Relaxed structures from a DFT study of interstitial B in HfS2 (P-3m1)

They can include metastable forms and reference structures, such as a clean host or a free molecule. Learned potentials proposed many of the starting structures, and made any amorphous part.

A periodic cell (BHf18S36, charge -1), relaxed in HSE06:
55
Lattice="10.8913 0 0 5.4457 9.4321 0 0 0 11.7602" pbc="T T T"
Hf 3.677 0.003 0.002
Hf 7.39 0.16 0.116
Hf 10.9 6.269 0.076
Hf 9.013 2.951 0.151
B 9.487 0.857 1.25
S 3.577 2.093 1.428
S 12.746 5.228 1.45
S 5.426 5.292 1.421
S 7.226 8.407 1.353
S 10.96 1.912 1.516
S 9.068 5.198 1.478
S 10.911 8.409 1.459
S 6.955 2.199 1.556
S 14.656 8.483 1.56
S 1.823 1.047 4.46
S 5.453 1.046 4.458
S 9.083 1.055 4.464
S 3.639 4.196 4.454
S 7.274 4.195 4.457
S 10.901 4.192 4.454
S 5.456 7.341 4.461
S 9.085 7.338 4.453
S 12.719 7.336 4.453
Hf 0.009 0.001 5.905
Hf 3.64 0.003 5.889
Hf 7.265 0.002 5.893
Hf 1.826 3.147 5.89
Hf 5.454 3.146 5.887
Hf 9.083 3.151 5.899
Hf 3.639 6.289 5.894
Hf 7.27 6.289 5.888
Hf 10.899 6.291 5.887
S 3.641 2.099 7.32
S 7.266 2.099 7.319
S 10.904 2.102 7.324
S 5.456 5.236 7.32
S 9.087 5.245 7.327
S 12.712 5.242 7.327
S 7.273 8.382 7.325
S 10.898 8.382 7.325
S 14.527 8.383 7.325
S 9.029 1.082 10.137
S 1.95 1.085 10.21
S 5.482 7.213 10.234
S 5.497 1.057 10.345
S 3.554 4.232 10.3
S 9.125 7.313 10.345
S 7.294 4.145 10.364
S 10.809 4.149 10.432
S 12.717 7.423 10.43
Hf 5.515 9.423 11.47
Hf 12.685 3.112 11.728
Hf 5.425 3.178 11.698
Hf 14.525 6.312 11.737
Hf 7.285 6.273 11.755

A periodic cell (BHf18S36, charge +2, net moment 1 μB), relaxed in HSE06:
55
Lattice="10.8913 0 0 5.4457 9.4321 0 0 0 11.7602" pbc="T T T"
Hf 12.69 3.164 0.042
Hf 10.898 6.288 0.004
Hf 9.092 9.403 0.044
Hf 12.704 9.4 0.05
Hf 9.111 3.164 0.052
Hf 7.3 6.305 0.05
Hf 14.493 6.301 0.053
S 3.613 2.081 1.414
S 7.292 2.079 1.417
S 5.451 5.263 1.415
S 9.092 5.247 1.456
S 12.698 5.246 1.455
S 10.896 8.364 1.456
S 10.901 2.223 1.59
S 7.36 8.337 1.571
S 14.438 8.335 1.573
Hf 0.01 0.011 2.788
S 1.791 1.022 4.41
S 5.451 1.047 4.434
S 9.11 1.018 4.419
S 3.631 4.2 4.43
S 7.279 4.205 4.434
S 10.897 4.173 4.414
S 9.064 7.348 4.417
S 12.726 7.346 4.416
S 5.444 7.383 4.422
Hf 10.898 6.29 5.803
Hf 5.449 3.145 5.851
Hf 9.085 3.184 5.882
Hf 12.716 3.178 5.874
Hf 7.307 6.278 5.89
Hf 14.483 6.273 5.892
Hf 9.112 9.417 5.883
Hf 12.674 9.407 5.89
Hf 0.002 0.001 6.045
S 3.618 2.09 7.286
S 7.284 2.085 7.282
S 10.894 2.136 7.33
S 9.101 5.248 7.301
S 12.685 5.247 7.3
S 5.448 5.264 7.28
S 7.293 8.362 7.341
S 10.893 8.352 7.302
S 14.495 8.362 7.351
S 1.589 0.913 10.426
S 9.307 0.915 10.425
S 5.454 1.021 10.357
S 3.62 4.207 10.363
S 7.288 4.205 10.364
S 10.897 4.167 10.351
S 9.067 7.347 10.35
S 12.726 7.344 10.352
S 5.448 7.593 10.418
B 5.447 9.427 10.554
Hf 5.455 3.142 11.754

A periodic cell (BHf18S36, charge +1), relaxed in HSE06:
55
Lattice="10.8913 0 0 5.4457 9.4321 0 0 0 11.7602" pbc="T T T"
Hf 7.301 6.3 0.047
Hf 10.885 6.298 0.039
Hf 9.091 9.403 0.027
Hf 1.826 3.138 0.092
Hf 5.45 3.142 0.06
Hf 3.644 6.28 0.05
B 9.099 1.046 1.344
S 9.094 5.134 1.368
S 7.192 8.437 1.363
S 10.989 8.433 1.365
S 10.732 1.986 1.542
S 3.654 2.082 1.486
S 5.465 5.242 1.473
S 12.723 5.253 1.484
S 7.461 1.976 1.566
S 14.535 8.591 1.561
S 1.824 1.043 4.468
S 5.462 1.045 4.467
S 9.088 1.046 4.511
S 3.643 4.189 4.452
S 7.275 4.186 4.466
S 10.901 4.188 4.466
S 5.459 7.339 4.467
S 9.088 7.334 4.463
S 12.719 7.338 4.465
Hf 3.644 0.001 5.895
Hf 1.834 3.146 5.894
Hf 5.452 3.146 5.894
Hf 9.088 3.155 5.919
Hf 3.644 6.279 5.891
Hf 7.272 6.283 5.893
Hf 10.906 6.285 5.893
Hf 5.469 9.423 5.923
Hf 12.705 9.421 5.92
S 3.643 2.095 7.332
S 7.262 2.099 7.33
S 10.915 2.101 7.33
S 5.455 5.236 7.329
S 12.72 5.238 7.329
S 9.089 5.251 7.338
S 7.286 8.374 7.339
S 10.893 8.374 7.34
S 14.533 8.366 7.33
S 9.088 1.046 9.97
S 1.863 1.116 10.35
S 5.438 1.111 10.335
S 7.204 4.185 10.332
S 5.425 7.273 10.324
S 9.094 7.331 10.342
S 12.762 7.279 10.332
S 3.639 4.183 10.42
S 10.982 4.185 10.354
Hf 7.345 0.034 11.529
Hf 10.829 0.032 11.518
Hf 9.084 3.057 11.524

A periodic cell (BHf18S36, charge +2, net moment 1 μB), relaxed in HSE06:
55
Lattice="10.8913 0 0 5.4457 9.4321 0 0 0 11.7602" pbc="T T T"
Hf 7.279 6.278 0.046
Hf 10.889 6.284 0.038
Hf 9.089 9.411 0.047
Hf 5.399 3.162 0.13
Hf 3.639 6.198 0.098
Hf 1.886 3.168 0.156
S 9.087 5.19 1.433
S 7.226 8.399 1.421
S 10.948 8.399 1.418
S 3.646 2.046 1.537
S 5.465 5.243 1.537
S 12.703 5.256 1.533
S 7.502 1.957 1.566
S 10.676 1.96 1.565
S 14.532 8.657 1.565
B 9.094 1.052 2.299
S 9.093 1.052 4.226
S 1.836 1.061 4.388
S 5.457 1.059 4.382
S 3.647 4.19 4.428
S 7.264 4.193 4.386
S 10.926 4.185 4.391
S 5.462 7.325 4.383
S 9.09 7.336 4.384
S 12.728 7.326 4.381
Hf 3.649 0.005 5.799
Hf 9.091 3.23 5.827
Hf 7.271 6.282 5.801
Hf 10.912 6.286 5.797
Hf 5.54 9.387 5.824
Hf 12.641 9.384 5.825
Hf 1.839 3.143 5.869
Hf 5.46 3.142 5.858
Hf 3.647 6.287 5.852
S 7.332 2.059 7.205
S 10.854 2.063 7.21
S 14.537 8.449 7.201
S 3.653 2.078 7.281
S 5.469 5.244 7.274
S 9.096 5.249 7.256
S 12.712 5.25 7.274
S 7.287 8.381 7.257
S 10.902 8.381 7.26
S 9.086 1.048 10.258
S 1.85 1.138 10.39
S 5.436 1.132 10.367
S 3.632 4.18 10.419
S 7.19 4.178 10.374
S 10.99 4.175 10.384
S 5.394 7.275 10.375
S 9.089 7.333 10.356
S 12.783 7.279 10.365
Hf 9.089 3.185 11.622
Hf 5.497 9.406 11.613
Hf 12.675 9.405 11.609

A periodic cell (BHf18S36, charge +3), relaxed in DD-RSH-CAM:
55
Lattice="10.8913 0 0 5.4457 9.4321 0 0 0 11.7602" pbc="T T T"
Hf 5.456 3.152 0.007
Hf 9.091 3.159 0.044
Hf 12.7 3.159 0.032
Hf 7.285 6.292 0.041
Hf 14.5 6.284 0.036
Hf 9.093 9.418 0.024
Hf 12.691 9.418 0.021
S 3.618 2.084 1.416
S 7.28 2.077 1.422
S 9.088 5.244 1.445
S 12.696 5.246 1.441
S 5.445 5.264 1.427
S 10.895 8.373 1.436
S 10.9 2.221 1.6
S 7.371 8.331 1.588
S 14.413 8.328 1.589
Hf 5.44 9.424 2.691
S 5.454 1.043 4.431
S 3.636 4.194 4.431
S 7.28 4.199 4.429
S 10.901 4.167 4.417
S 12.734 7.35 4.415
S 9.066 7.352 4.415
S 1.731 0.997 4.451
S 9.177 0.999 4.454
S 5.456 7.443 4.453
Hf 10.902 6.288 5.791
Hf 5.46 3.148 5.865
Hf 9.087 3.191 5.88
Hf 12.717 3.185 5.878
Hf 7.315 6.269 5.879
Hf 14.484 6.261 5.882
Hf 9.12 9.414 5.879
Hf 12.668 9.409 5.884
Hf 5.45 9.431 6.188
S 3.618 2.084 7.277
S 7.298 2.079 7.277
S 5.454 5.275 7.273
S 9.107 5.254 7.298
S 12.692 5.253 7.298
S 10.898 8.357 7.298
S 10.903 2.167 7.368
S 14.469 8.349 7.364
S 7.331 8.353 7.367
S 5.447 1.034 10.345
S 10.891 4.152 10.349
S 12.737 7.348 10.343
S 9.046 7.351 10.344
S 1.585 0.912 10.417
S 9.304 0.914 10.413
S 3.618 4.204 10.354
S 7.287 4.207 10.355
S 5.444 7.593 10.414
B 5.442 9.427 10.545
Hf 10.892 6.288 11.748

A periodic cell (BHf18S36, net moment 1 μB), relaxed in DD-RSH-CAM:
55
Lattice="10.8913 0 0 5.4457 9.4321 0 0 0 11.7602" pbc="T T T"
Hf 14.561 6.36 0.001
Hf 12.696 9.421 0.001
Hf 7.271 6.196 0.052
Hf 5.51 9.281 0.175
Hf 9.011 9.28 0.158
B 1.83 1.501 0.584
S 3.424 2.134 1.375
S 7.255 2.095 1.418
S 11.105 2.108 1.393
S 5.392 5.135 1.421
S 9.131 5.132 1.418
S 12.695 5.249 1.387
S 10.919 8.362 1.523
S 14.482 8.354 1.517
S 7.238 8.088 1.602
S 1.821 1.043 4.461
S 5.444 1.047 4.453
S 9.083 1.047 4.453
S 3.635 4.187 4.454
S 7.266 4.19 4.45
S 10.892 4.191 4.45
S 5.45 7.332 4.459
S 9.08 7.331 4.454
S 12.709 7.333 4.452
Hf 1.816 3.145 5.883
Hf 5.455 3.145 5.888
Hf 9.077 3.145 5.888
Hf 3.632 6.286 5.885
Hf 7.268 6.283 5.888
Hf 10.894 6.287 5.885
Hf 5.448 9.426 5.894
Hf 9.082 9.42 5.893
Hf 12.709 9.427 5.887
S 3.633 2.091 7.32
S 7.266 2.09 7.322
S 10.894 2.094 7.323
S 5.45 5.242 7.318
S 9.081 5.239 7.32
S 12.708 5.239 7.32
S 7.264 8.379 7.33
S 10.899 8.38 7.324
S 14.523 8.381 7.321
S 3.782 4.335 10.18
S 10.728 4.332 10.192
S 7.252 4.115 10.28
S 5.508 7.327 10.346
S 9.007 7.326 10.335
S 12.713 7.36 10.32
S 5.362 0.95 10.39
S 9.158 0.955 10.393
S 1.801 1.141 10.448
Hf 12.713 3.558 11.377
Hf 5.452 3.09 11.693
Hf 9.063 3.081 11.697
Hf 10.854 6.36 11.75

A periodic cell (BHf18S36, charge -1), relaxed in DD-RSH-CAM:
55
Lattice="10.8913 0 0 5.4457 9.4321 0 0 0 11.7602" pbc="T T T"
Hf 3.677 0.003 0.004
Hf 7.384 0.157 0.111
Hf 10.898 6.27 0.068
Hf 9.012 2.957 0.151
B 9.472 0.867 1.272
S 3.577 2.093 1.428
S 12.748 5.229 1.445
S 5.43 5.295 1.419
S 7.219 8.409 1.351
S 10.957 1.907 1.52
S 9.069 5.203 1.475
S 10.909 8.407 1.456
S 6.955 2.19 1.567
S 14.651 8.49 1.566
S 1.823 1.049 4.461
S 5.453 1.053 4.455
S 9.085 1.054 4.459
S 3.642 4.196 4.454
S 7.266 4.193 4.454
S 10.903 4.194 4.459
S 5.455 7.336 4.463
S 9.086 7.338 4.454
S 12.719 7.331 4.458
Hf 0.012 -0.001 5.902
Hf 3.644 0.004 5.885
Hf 7.262 0.003 5.886
Hf 1.83 3.149 5.89
Hf 5.452 3.148 5.891
Hf 9.078 3.153 5.895
Hf 3.639 6.284 5.896
Hf 7.274 6.286 5.885
Hf 10.896 6.292 5.891
S 3.64 2.095 7.321
S 7.268 2.095 7.317
S 10.901 2.103 7.317
S 5.461 5.24 7.32
S 9.088 5.244 7.326
S 12.71 5.244 7.327
S 7.278 8.381 7.319
S 10.9 8.384 7.322
S 14.524 8.385 7.318
S 9.031 1.082 10.141
S 1.952 1.079 10.205
S 5.487 7.212 10.236
S 5.492 1.057 10.345
S 3.554 4.226 10.303
S 9.126 7.317 10.342
S 7.294 4.148 10.366
S 10.808 4.148 10.434
S 12.723 7.422 10.434
Hf 5.519 9.421 11.465
Hf 12.684 3.112 11.729
Hf 5.432 3.175 11.707
Hf 14.526 6.304 11.736
Hf 7.288 6.275 11.753

A periodic cell (BHf18S36, charge +2, net moment 1 μB), relaxed in DD-RSH-CAM:
55
Lattice="10.8913 0 0 5.4457 9.4321 0 0 0 11.7602" pbc="T T T"
Hf 9.112 3.163 0.049
Hf 12.689 3.164 0.039
Hf 7.302 6.307 0.046
Hf 10.898 6.288 0
Hf 14.492 6.303 0.05
Hf 9.092 9.402 0.041
Hf 12.705 9.399 0.046
S 3.611 2.079 1.415
S 7.293 2.077 1.42
S 5.451 5.268 1.415
S 9.092 5.247 1.457
S 12.698 5.246 1.456
S 10.897 8.364 1.456
S 10.902 2.228 1.594
S 7.363 8.336 1.574
S 14.435 8.333 1.577
Hf 0.009 0.011 2.784
S 1.786 1.019 4.415
S 5.451 1.046 4.429
S 9.113 1.017 4.423
S 3.631 4.201 4.425
S 7.279 4.205 4.431
S 10.898 4.171 4.41
S 12.727 7.347 4.411
S 5.445 7.388 4.426
S 9.063 7.35 4.413
Hf 5.448 3.144 5.85
Hf 10.899 6.29 5.8
Hf 9.085 3.184 5.884
Hf 12.718 3.179 5.875
Hf 7.308 6.278 5.891
Hf 14.482 6.273 5.893
Hf 9.113 9.418 5.885
Hf 12.673 9.407 5.891
Hf 0.001 0.001 6.063
S 3.62 2.091 7.292
S 7.283 2.085 7.287
S 10.895 2.14 7.34
S 9.101 5.248 7.304
S 12.684 5.247 7.304
S 5.448 5.263 7.284
S 10.893 8.351 7.307
S 7.296 8.36 7.351
S 14.491 8.359 7.362
S 10.896 4.167 10.343
S 9.068 7.347 10.341
S 12.725 7.344 10.344
S 1.589 0.912 10.42
S 9.307 0.914 10.419
S 5.454 1.021 10.352
S 3.62 4.206 10.358
S 7.288 4.205 10.359
S 5.448 7.592 10.413
B 5.447 9.426 10.556
Hf 5.455 3.142 11.756

A periodic cell (BHf18S36, charge +1), relaxed in DD-RSH-CAM:
55
Lattice="10.8913 0 0 5.4457 9.4321 0 0 0 11.7602" pbc="T T T"
Hf 7.3 6.3 0.047
Hf 10.885 6.298 0.039
Hf 9.091 9.403 0.026
Hf 1.827 3.139 0.096
Hf 5.45 3.144 0.063
Hf 3.646 6.279 0.052
B 9.099 1.046 1.346
S 9.094 5.132 1.371
S 7.19 8.437 1.366
S 10.99 8.434 1.369
S 10.732 1.985 1.541
S 3.655 2.08 1.491
S 5.466 5.244 1.48
S 12.722 5.255 1.49
S 7.462 1.975 1.567
S 14.535 8.592 1.561
S 1.823 1.042 4.465
S 5.463 1.044 4.463
S 9.088 1.046 4.506
S 3.643 4.188 4.45
S 7.276 4.186 4.463
S 10.9 4.186 4.463
S 5.459 7.341 4.464
S 9.087 7.335 4.459
S 12.719 7.339 4.462
Hf 3.644 0.001 5.894
Hf 1.833 3.145 5.894
Hf 5.453 3.145 5.895
Hf 9.088 3.153 5.921
Hf 3.644 6.28 5.891
Hf 7.272 6.284 5.893
Hf 10.906 6.285 5.892
Hf 5.468 9.424 5.924
Hf 12.707 9.423 5.921
S 3.643 2.095 7.335
S 7.262 2.099 7.336
S 10.916 2.101 7.336
S 5.456 5.237 7.332
S 9.089 5.25 7.341
S 12.72 5.238 7.332
S 7.285 8.375 7.342
S 10.894 8.375 7.343
S 14.533 8.367 7.336
S 9.087 1.046 9.968
S 1.866 1.119 10.346
S 5.436 1.114 10.331
S 7.2 4.186 10.326
S 5.425 7.269 10.318
S 9.092 7.33 10.339
S 12.764 7.275 10.327
S 3.639 4.183 10.417
S 10.986 4.187 10.351
Hf 7.341 0.032 11.525
Hf 10.832 0.029 11.513
Hf 9.083 3.061 11.519

A periodic cell (BHf18S36, charge +2, net moment 1 μB), relaxed in DD-RSH-CAM:
55
Lattice="10.8913 0 0 5.4457 9.4321 0 0 0 11.7602" pbc="T T T"
Hf 7.275 6.276 0.047
Hf 10.882 6.288 0.041
Hf 9.089 9.403 0.045
Hf 5.406 3.166 0.132
Hf 3.645 6.203 0.103
Hf 1.881 3.167 0.16
S 9.081 5.185 1.435
S 7.221 8.396 1.423
S 10.951 8.401 1.422
S 3.649 2.045 1.536
S 5.467 5.244 1.545
S 12.703 5.261 1.533
S 7.501 1.959 1.576
S 10.677 1.962 1.569
S 14.532 8.655 1.574
B 9.095 1.053 2.305
S 9.095 1.054 4.231
S 1.836 1.074 4.382
S 5.449 1.064 4.384
S 3.643 4.186 4.413
S 7.266 4.196 4.384
S 10.93 4.18 4.378
S 5.461 7.322 4.383
S 9.096 7.334 4.38
S 12.729 7.317 4.382
Hf 3.639 0.003 5.796
Hf 9.099 3.236 5.824
Hf 7.277 6.285 5.802
Hf 10.911 6.272 5.795
Hf 5.548 9.388 5.823
Hf 12.638 9.383 5.822
Hf 1.84 3.153 5.865
Hf 5.453 3.154 5.856
Hf 3.65 6.272 5.852
S 7.333 2.065 7.197
S 10.859 2.065 7.209
S 14.54 8.444 7.193
S 3.648 2.078 7.278
S 9.093 5.249 7.263
S 5.479 5.25 7.28
S 12.712 5.252 7.281
S 7.285 8.378 7.264
S 10.896 8.373 7.253
S 9.086 1.048 10.254
S 1.85 1.137 10.391
S 5.437 1.134 10.368
S 3.632 4.18 10.423
S 7.191 4.178 10.369
S 10.99 4.175 10.385
S 5.398 7.275 10.371
S 9.081 7.328 10.351
S 12.783 7.278 10.368
Hf 9.086 3.182 11.62
Hf 5.492 9.406 11.612
Hf 12.679 9.408 11.611
